SnPbMg2SeTe3 (Pm)

This crystal was modelled from Pb2Cd2SeTe3 (Pm; itself made from PbTe by substitution) by replacing 50% of the Pb by Sn in an ordered pattern, then replacing Cd by Mg.

The DFT code relaxed the cell in HSE06, with the DFT code's soft PAW datasets, plane waves to 420 eV, Gaussian smearing of 0.02 eV. A copy was also relaxed with r2SCAN and the hybrid r2SCAN50+SOC.

Computing times, on virtual CPUs of a shared Intel Xeon server
Method | k-points | One run
HSE06 | 4×6×4 | 2.9 min on 4 CPUs
r2SCAN | 4×6×4 | 3.5 min on 1 CPU
r2SCAN+rVV10 | 4×6×4 | 1.9 min on 1 CPU
r2SCAN50+SOC | 3×4×3 | 4.9 min on 16 CPUs
One run is the wall time to compute the 8-atom cell from scratch, at fixed geometry with those k-points, plus any analysis of its bands, orbitals and charges, which differs between methods. Semilocal runs correct the energies, forces and stresses of r2SCAN50+SOC for a coarse k-mesh, and a single run's time leaves them out.

The r2SCAN50+SOC k-mesh misses a band edge, which was reached by a step of 0.40 eV along the r2SCAN bands. r2SCAN50 is a global hybrid on r2SCAN. r2SCAN50 typically makes a semiconductor's gap 2.2 eV too wide.

data_SnPbMg2SeTe3
_symmetry_space_group_name_H-M 'Pm'
_symmetry_Int_Tables_number 6
_cell_length_a 7.629
_cell_length_b 4.398
_cell_length_c 8.344
_cell_angle_alpha 90
_cell_angle_beta 107.36
_cell_angle_gamma 90
loop_
_atom_site_label
_atom_site_fract_x
_atom_site_fract_y
_atom_site_fract_z
Se1 0.9863 0.5 0.3165
Mg1 0.8614 0 0.4071
Mg2 0.3373 0.5 0.4374
Te1 0.9632 0 0.7703
Te2 0.4732 0 0.3053
Te3 0.4739 0.5 0.7929
Sn1 0.7098 0 0.9746
Pb1 0.1949 0.5 0.9958

Sn has 3 Te at 2.93 to 2.96 Å.

At 0 K, PBEsol in a DFT program finds no imaginary vibration at the zone centre.

Property | Method and value
Band gap (eV) | HSE06 gives 1.50, r2SCAN gives 1.32, r2SCAN50+SOC gives 3.13
Formation energy (eV/atom) | HSE06 gives −0.707, r2SCAN gives −0.733
Volume per atom (Å³) | HSE06 gives 33.40, r2SCAN gives 33.52, r2SCAN50+SOC gives 32.90
Harmonic-mean hole mass (m_e) | r2SCAN gives 0.59